Orthorhombic FeCo5Al6 from first principles

The starting structure is a calculated one from the Alexandria database (agm006116419).

Method
Structure relaxed by r2SCAN in our DFT code. Also run on that structure: the hybrid HSE06 (our DFT code) and PBEsol+SOC (VASP). Relaxed separately: PBEsol (our DFT code).

Computing times, on virtual CPUs of a shared AMD EPYC server
Method | k-points | One run
r2SCAN (our DFT code) | 9×9×6 | 97 s on 1 CPU
r2SCAN (VASP) | 9×9×6 | not given
PBEsol (our DFT code) | 9×9×6 | 55 s on 1 CPU
PBEsol+SOC (VASP) | 9×9×6 | not given
r2SCAN+rVV10 (our DFT code) | 9×9×6 | 55 s on 1 CPU
r2SCAN-L (VASP) | 9×9×6 | not given
HSE06 (our DFT code) | 9×9×6 | 48 s on 12 CPUs
HISS (our DFT code) | 9×9×6 | 49 s on 12 CPUs
One run is the wall time to compute the 12-atom cell from scratch, at fixed geometry with those k-points, plus any analysis of its bands, orbitals and charges, which differs between methods.

The properties listed below are for a state with no moment on Co or Fe. HSE06 tends to make a metal's bands too wide and its moments too large, so a GGA is often nearer to measurement. The density of states is a broadened average over interpolated bands, and can be 20% or more from the value at the Fermi level itself.

Structure
{"space_group": "Cmmm (No. 65)", "abc_angstrom": [3.994, 11.985, 5.652], "angles": [90, 90, 90], "sites": [["Al", "4l", 0, 0.5, 0.2474], ["Al", "8n", 0, 0.1656, 0.248], ["Fe", "2a", 0, 0, 0], ["Co", "2d", 0, 0, 0.5], ["Co", "4i", 0, 0.3319, 0], ["Co", "4j", 0, 0.3323, 0.5]]}

Properties
Property | Method and value
Formation energy (eV/atom) | r2SCAN gives −0.495, PBEsol gives −0.591
Volume per atom (Å³) | r2SCAN gives 11.27, PBEsol gives 11.26
Bulk modulus (GPa) | PBEsol gives 195
Density of states within 0.4 eV of E_F (states/eV per atom) | r2SCAN gives 0.28, HSE06 gives 0.14, PBEsol gives 0.43, PBEsol+SOC gives 0.43
Shear modulus (GPa) | PBEsol gives 135
Debye temperature from elasticity (K) | PBEsol gives 681

It has no band gap in r2SCAN, and the states at the Fermi level are mainly Co d. It has none in HSE06 or HISS either. The force field EAM disagrees on the shear modulus, giving 31 GPa. The machine-learned potential SevenNet-0 disagrees on the shear modulus, giving 79 GPa.

Stability
At 0 K, PBEsol finds no imaginary vibration at the zone centre.